Relaxed structures: La2O2Te

In La2O2Te, a fraction x of the O atoms was replaced by S. Every composition used one cell of 10 atoms with 4 of these sites, and the atoms and the lattice relaxed.

La2SOTe (I-4m2), relaxed in PBEsol (VASP):
{"group": "I-4m2", "cell": {"a": 4.335, "c": 13.61}, "sites": [["La", "4e", 0, 0, 0.3533], ["O", "2c", 0, 0.5, 0.25], ["S", "2d", 0, 0.5, 0.75], ["Te", "2a", 0, 0, 0]]}

La2S2Te (Fmmm), relaxed in PBEsol (VASP):
{"group": "Fmmm", "cell": {"a": 6.411, "b": 6.413, "c": 14.099}, "sites": [["La", "8i", 0, 0, 0.3603], ["S", "8f", 0.25, 0.25, 0.25], ["Te", "4a", 0, 0, 0]]}
